Relaxed structures: PtPdS4

Sheets with different numbers of (100) layers were taken from layered PtPdS4, stacked as in the bulk. Indices refer to the conventional cell of the ordered crystal (P2/m). On the hexagonal axes of the simpler crystal in which Pd and Pt aren't told apart, (100) is of the type {0001}. Each sheet stands free in vacuum, and its atoms and in-plane lattice relaxed.

PtPdS4 (P2/m), relaxed in LDA (SIESTA):
{"group": "P2/m", "cell": {"a": 4.441, "b": 3.548, "c": 6.151, "beta": 90.11}, "sites": [["Pd", "1f", 0, 0.5, 0.5], ["Pt", "1a", 0, 0, 0], ["S", "2m", 0.2692, 0, 0.3323], ["S", "2n", 0.2764, 0.5, 0.837]]}

A sheet of PtPdS4 (P2/m), 1 layer, relaxed in LDA (SIESTA):
6
Lattice="3.4878 0 0 0 6.0347 0 0 0 15.4509" pbc="T T F"
S 0 2.012 6.487
S 1.744 5.03 6.484
Pt 0 0 7.725
Pd 1.744 3.017 7.725
S 1.744 1.005 8.966
S 0 4.023 8.964

A sheet of PtPdS4 (P2/m), 2 layers, relaxed in LDA (SIESTA):
12
Lattice="3.5184 0 0 0 6.09 0 0 0 20.0034" pbc="T T F"
S 0 2.027 6.527
S 1.759 5.092 6.522
Pt 0 0.002 7.769
Pd 1.759 3.051 7.759
S 1.759 1.013 8.98
S 0 4.066 8.965
S 0 2.035 11.038
S 1.759 5.089 11.024
Pt 0 0.01 12.235
Pd 1.759 3.051 12.245
S 1.759 1.01 13.482
S 0 4.075 13.477
